Relaxed structures: Bi4Sb2Se4Te5

Sheets with different numbers of layers were taken from layered Bi4Sb2Se4Te5, stacked as in the bulk. Each sheet stands free in vacuum, and its atoms and in-plane lattice relaxed.

Bi4Sb2Se4Te5 (Cm), relaxed in rVV10 (our DFT code):
{"group": "Cm", "cell": {"a": 20.32, "b": 4.346, "c": 14.129, "beta": 127.67}, "sites": [["Bi", "2a", 0.0348, 0.5, 0.8552], ["Bi", "2a", 0.1368, 0, 0.4677], ["Bi", "2a", 0.2952, 0.5, 0.7956], ["Bi", "2a", 0.4712, 0, 0.1424], ["Sb", "2a", 0.2024, 0, 0.2145], ["Sb", "2a", 0.3691, 0.5, 0.5288], ["Se", "2a", 0.0394, 0, 0.7144], ["Se", "2a", 0.1205, 0.5, 0.5931], ["Se", "2a", 0.1647, 0.5, 0.3352], ["Se", "2a", 0.3781, 0, 0.403], ["Te", "2a", 0.0032, 0, 0.9952], ["Te", "2a", 0.2238, 0.5, 0.085], ["Te", "2a", 0.2767, 0, 0.9329], ["Te", "2a", 0.3373, 0, 0.6635], ["Te", "2a", 0.447, 0.5, 0.2735]]}

Bi4Sb2Se4Te5 (Cm), relaxed in r2SCAN+D3(BJ) (our DFT code):
{"group": "Cm", "cell": {"a": 20.555, "b": 4.248, "c": 14.035, "beta": 128.83}, "sites": [["Bi", "2a", 0.0321, 0.5, 0.8563], ["Bi", "2a", 0.1396, 0, 0.4658], ["Bi", "2a", 0.2982, 0.5, 0.7963], ["Bi", "2a", 0.4728, 0, 0.1419], ["Sb", "2a", 0.2008, 0, 0.2144], ["Sb", "2a", 0.3656, 0.5, 0.5286], ["Se", "2a", 0.0323, 0, 0.7128], ["Se", "2a", 0.1265, 0.5, 0.5924], ["Se", "2a", 0.1643, 0.5, 0.3338], ["Se", "2a", 0.3731, 0, 0.4038], ["Te", "2a", 0.0037, 0, 0.9959], ["Te", "2a", 0.2212, 0.5, 0.0873], ["Te", "2a", 0.2812, 0, 0.9332], ["Te", "2a", 0.3375, 0, 0.6643], ["Te", "2a", 0.4513, 0.5, 0.2732]]}

Bi4Sb2Se4Te5 (Cm), relaxed in LDA (CP2K):
{"group": "Cm", "cell": {"a": 19.634, "b": 4.224, "c": 13.711, "beta": 127.44}, "sites": [["Bi", "2a", 0.0352, 0.5, 0.8543], ["Bi", "2a", 0.1362, 0, 0.4673], ["Bi", "2a", 0.2962, 0.5, 0.7959], ["Bi", "2a", 0.4698, 0, 0.1418], ["Sb", "2a", 0.202, 0, 0.2155], ["Sb", "2a", 0.3671, 0.5, 0.5268], ["Se", "2a", 0.0414, 0, 0.7144], ["Se", "2a", 0.1192, 0.5, 0.5932], ["Se", "2a", 0.1677, 0.5, 0.3369], ["Se", "2a", 0.3795, 0, 0.4023], ["Te", "2a", 0.0034, 0, 0.9965], ["Te", "2a", 0.2253, 0.5, 0.0845], ["Te", "2a", 0.2753, 0, 0.9336], ["Te", "2a", 0.3371, 0, 0.6624], ["Te", "2a", 0.4445, 0.5, 0.2747]]}

A sheet of Bi4Sb2Se4Te5 (Cm), 1 layer, relaxed in HSE06+D3 (VASP):
15
Lattice="4.2159 -0.0015 0 -2.104 10.958 0 0 0 20.4906" pbc="T T F"
Te 0.003 9.502 6.496
Se 0.001 2.668 6.636
Se 2.11 6.068 6.704
Bi 2.108 1.267 8.067
Sb 0.002 4.902 8.143
Sb 2.111 8.356 8.204
Te 0 0.029 10.061
Te 2.109 3.649 10.082
Se 0.003 7.309 10.192
Bi 2.11 6.129 12.046
Bi 0.001 2.484 12.226
Bi 0.003 9.694 12.177
Se 0.002 4.935 13.596
Te 2.111 8.503 13.949
Te 2.108 1.201 13.961

A sheet of Bi4Sb2Se4Te5 (Cm), 1 layer, relaxed in rVV10 (our DFT code):
15
Lattice="4.3037 -0.0015 0 -2.1478 11.1888 0 0 0 20.4906" pbc="T T F"
Te 0.003 9.725 6.409
Se 0.001 2.698 6.54
Se 2.154 6.205 6.619
Bi 2.152 1.286 8.005
Sb 0.002 5.005 8.097
Sb 2.155 8.55 8.171
Te 0 0.025 10.077
Te 2.153 3.725 10.091
Se 0.003 7.461 10.187
Bi 2.154 6.253 12.098
Bi 0.004 9.899 12.215
Bi 0.001 2.534 12.269
Se 0.002 5.044 13.688
Te 2.152 1.224 14.043
Te 2.155 8.677 14.031

A sheet of Bi4Sb2Se4Te5 (Cm), 1 layer, relaxed in r2SCAN+D3(BJ) (our DFT code):
15
Lattice="4.2297 -0.0015 0 -2.1109 10.9968 0 0 0 20.4906" pbc="T T F"
Te 0.003 9.546 6.477
Se 0.001 2.669 6.619
Se 2.117 6.089 6.681
Bi 2.115 1.267 8.06
Sb 0.002 4.918 8.132
Sb 2.118 8.391 8.2
Te 0 0.02 10.07
Te 2.116 3.666 10.085
Se 0.003 7.338 10.192
Bi 2.117 6.151 12.054
Bi 0.001 2.492 12.226
Bi 0.003 9.727 12.189
Se 0.002 4.955 13.609
Te 2.115 1.212 13.977
Te 2.118 8.527 13.972

A sheet of Bi4Sb2Se4Te5 (Cm), 1 layer, relaxed in LDA (CP2K):
15
Lattice="4.1831 -0.0015 0 -2.0876 10.8793 0 0 0 20.4906" pbc="T T F"
Te 0.003 9.447 6.509
Se 0.001 2.629 6.633
Se 2.094 6.036 6.719
Bi 2.092 1.254 8.053
Sb 0.002 4.889 8.182
Sb 2.095 8.315 8.265
Te 0 0.018 10.081
Te 2.093 3.623 10.095
Se 0.003 7.246 10.159
Bi 2.094 6.082 12.036
Bi 0.003 9.625 12.148
Bi 0.001 2.459 12.186
Se 0.002 4.909 13.591
Te 2.092 1.178 13.94
Te 2.095 8.435 13.943

A sheet of Bi4Sb2Se4Te5 (Cm), 2 layers, relaxed in HSE06+D3 (VASP):
30
Lattice="4.2222 -0.0025 0 -2.1097 10.9725 0 0 0 30.596" pbc="T T F"
Te 0.01 9.498 6.428
Se 0.01 2.659 6.563
Se 2.119 6.066 6.632
Bi 2.12 1.254 7.997
Sb 0.009 4.894 8.058
Sb 2.12 8.356 8.133
Te 0.007 0.018 9.991
Te 2.118 3.638 9.994
Se 0.008 7.313 10.125
Bi 2.12 6.114 11.967
Bi 0.008 2.49 12.139
Bi 0.01 9.673 12.093
Se 0.006 4.933 13.522
Te 2.116 1.211 13.876
Te 2.119 8.47 13.859
Te 2.108 10.874 16.717
Se 2.107 4.021 16.802
Se -0.003 7.42 16.889
Bi -0.008 2.636 18.246
Sb 2.104 6.248 18.318
Sb -0.005 9.711 18.422
Te 2.104 1.375 20.233
Te -0.004 5.011 20.26
Se 2.106 8.66 20.382
Bi -0.006 7.482 22.235
Bi -0.006 0.078 22.352
Bi 2.106 3.832 22.397
Se 2.104 6.282 23.774
Te -0.007 2.551 24.128
Te -0.006 9.865 24.126

A sheet of Bi4Sb2Se4Te5 (Cm), 2 layers, relaxed in rVV10 (our DFT code):
30
Lattice="4.3225 -0.0037 0 -2.1627 11.2366 0 0 0 30.596" pbc="T T F"
Te 0.006 9.763 6.417
Se 0.008 2.719 6.527
Se 2.165 6.248 6.61
Bi 2.168 1.299 7.991
Sb 0.007 5.031 8.065
Sb 2.167 8.59 8.17
Te 0.004 0.044 10.065
Te 2.165 3.748 10.053
Se 0.004 7.496 10.191
Bi 2.169 6.259 12.084
Bi 0.005 2.581 12.229
Bi 0.006 9.923 12.179
Se 0.004 5.071 13.699
Te 2.164 1.277 14.003
Te 2.164 8.677 13.992
Se 2.158 4.067 16.617
Te 2.157 11.147 16.616
Se -0.003 7.578 16.724
Bi -0.008 2.69 18.131
Sb 2.155 6.367 18.194
Sb -0.007 9.927 18.361
Te 2.156 1.385 20.179
Te -0.004 5.126 20.203
Se 2.157 8.836 20.335
Bi -0.006 7.633 22.244
Bi -0.005 0.058 22.321
Bi 2.156 3.907 22.376
Se 2.155 6.408 23.812
Te -0.006 2.592 24.131
Te -0.007 10.086 24.141

A sheet of Bi4Sb2Se4Te5 (Cm), 2 layers, relaxed in r2SCAN+D3(BJ) (our DFT code):
30
Lattice="4.2372 -0.0038 0 -2.1207 11.0155 0 0 0 30.596" pbc="T T F"
Te 0.008 9.549 6.431
Se 0.01 2.671 6.56
Se 2.124 6.097 6.626
Bi 2.128 1.264 8.004
Sb 0.009 4.919 8.062
Sb 2.125 8.398 8.15
Te 0.007 0.021 10.013
Te 2.124 3.663 10.012
Se 0.006 7.348 10.147
Bi 2.127 6.139 11.995
Bi 0.008 9.719 12.117
Bi 0.007 2.511 12.154
Se 0.005 4.959 13.565
Te 2.123 1.235 13.904
Te 2.124 8.501 13.891
Se 2.113 4.023 16.75
Te 2.112 10.912 16.707
Se -0.006 7.439 16.842
Bi -0.009 2.641 18.215
Sb 2.11 6.259 18.279
Sb -0.009 9.738 18.421
Te 2.111 1.367 20.217
Te -0.007 5.03 20.242
Se 2.111 8.683 20.377
Bi -0.008 7.501 22.234
Bi -0.006 0.071 22.341
Bi 2.111 3.842 22.379
Se 2.109 6.296 23.777
Te -0.009 2.561 24.121
Te -0.009 9.895 24.128

A sheet of Bi4Sb2Se4Te5 (Cm), 2 layers, relaxed in LDA (CP2K):
30
Lattice="4.2033 -0.0041 0 -2.1045 10.9278 0 0 0 30.596" pbc="T T F"
Te 0.007 9.478 6.683
Se 0.009 2.642 6.783
Se 2.106 6.076 6.873
Bi 2.11 1.26 8.201
Sb 0.006 4.914 8.311
Sb 2.107 8.348 8.429
Te 0.005 0.028 10.235
Te 2.106 3.643 10.216
Se 0.005 7.27 10.321
Bi 2.109 6.085 12.183
Bi 0.006 2.501 12.302
Bi 0.006 9.653 12.295
Se 0.004 4.927 13.765
Te 2.106 1.236 14.069
Te 2.105 8.428 14.083
Se 2.097 3.959 16.544
Te 2.095 10.844 16.538
Se -0.005 7.376 16.652
Bi -0.009 2.626 18.023
Sb 2.094 6.219 18.121
Sb -0.009 9.655 18.274
Te 2.095 1.342 20.026
Te -0.005 4.995 20.045
Se 2.095 8.583 20.14
Bi -0.008 7.432 22.021
Bi -0.006 0.06 22.091
Bi 2.095 3.799 22.132
Se 2.093 6.241 23.55
Te -0.009 2.512 23.864
Te -0.009 9.812 23.89
